Computed properties of LaScNi2Si2 (P-3m1)

The starting structure is a calculated one from the Alexandria database (agm004752442).

Method
We optimised the atoms and lattice with plane-wave r2SCAN in our DFT code, keeping the symmetry. We then ran the hybrid HSE06 (our DFT code) on the result. For comparison we relaxed it with PBEsol (our DFT code) and the machine-learned potential PET-OMat-S.

Computing times, on virtual CPUs of a shared AMD EPYC server
Method | k-points | One run
r2SCAN (our DFT code) | 11×11×6 | 51 s on 1 CPU
r2SCAN (VASP) | 11×11×6 | not given
PBEsol (our DFT code) | 11×11×6 | 22 s on 1 CPU
r2SCAN+rVV10 (our DFT code) | 11×11×6 | 44 s on 1 CPU
HSE06 (our DFT code) | 10×10×6 | 73 s on 8 CPUs
HISS (our DFT code) | 10×10×6 | 75 s on 8 CPUs
PET-OMat-S | n/a | under 1 s on 1 CPU
One run is the wall time to compute the 6-atom cell from scratch, at fixed geometry with those k-points, plus any analysis of its bands, orbitals and charges, which differs between methods.

The properties listed below are for a state with no moment on Ni. HSE06 tends to make a metal's bands too wide and its moments too large, so a GGA is often nearer to measurement. The density of states is a broadened average over interpolated bands, and can be 20% or more from the value at the Fermi level itself.

Structure
The crystal is trigonal (P-3m1). Its primitive cell in extended XYZ format, in Å:
6
Lattice="4.1398 0 0 -2.0699 3.5852 0 0 0 7.0893" pbc="T T T"
Si 0 2.39 4.964
Si 2.07 1.195 2.125
Sc 0 0 3.545
Ni 0 2.39 2.32
Ni 2.07 1.195 4.769
La 0 0 0

Properties
Property | r2SCAN | HSE06 | PBEsol | PET-OMat-S
Formation energy (eV/atom) | −0.845 | n/a | −0.854 | −0.811
Volume per atom (Å³) | 17.54 | n/a | 17.08 | 17.64
Bulk modulus (GPa) | n/a | n/a | 118 | 106
Density of states at E_F (states/eV per atom) | 0.43 | 0.31 | 0.50 | n/a
Shear modulus (GPa) | n/a | n/a | 67 | 56
Debye temperature from elasticity (K) | n/a | n/a | 438 | 401
Highest phonon at Γ (cm⁻¹) | n/a | n/a | 345 | 330

It has no band gap in r2SCAN. It has none in HSE06 or HISS either.

Stability
At 0 K, PBEsol finds no imaginary vibration at the zone centre.